Relaxed structures: TiNiSi

In TiNiSi, one Ni atom in 8 was replaced by Co, Rh or Pt. All runs used one cell of 24 atoms, in which the atoms and the lattice relaxed.

Co substituting for Ni in TiNiSi (F-43m), 1 in 8, relaxed in PBEsol:
{"group": "F-43m", "cell": {"a": 11.039}, "sites": [["Co", "4d", 0.25, 0.25, 0.75], ["Ni", "4c", 0.25, 0.25, 0.25], ["Ni", "24f", 0, 0, 0.2494], ["Si", "16e", 0.1248, 0.1248, 0.3752], ["Si", "16e", 0.1257, 0.1257, 0.8743], ["Ti", "16e", 0.1249, 0.1249, 0.1249], ["Ti", "16e", 0.1263, 0.1263, 0.6263]]}

Rh substituting for Ni in TiNiSi (F-43m), 1 in 8, relaxed in PBEsol:
{"group": "F-43m", "cell": {"a": 11.109}, "sites": [["Ni", "4c", 0.25, 0.25, 0.25], ["Ni", "24f", 0, 0, 0.2498], ["Rh", "4d", 0.25, 0.25, 0.75], ["Si", "16e", 0.1226, 0.1226, 0.8774], ["Si", "16e", 0.1259, 0.1259, 0.3741], ["Ti", "16e", 0.1216, 0.1216, 0.6216], ["Ti", "16e", 0.1249, 0.1249, 0.1249]]}

Pt substituting for Ni in TiNiSi (F-43m), 1 in 8, relaxed in PBEsol:
{"group": "F-43m", "cell": {"a": 11.124}, "sites": [["Ni", "4c", 0.25, 0.25, 0.25], ["Ni", "24f", 0, 0, 0.2499], ["Pt", "4d", 0.25, 0.25, 0.75], ["Si", "16e", 0.1221, 0.1221, 0.8779], ["Si", "16e", 0.1263, 0.1263, 0.3737], ["Ti", "16e", 0.12, 0.12, 0.62], ["Ti", "16e", 0.1246, 0.1246, 0.1246]]}
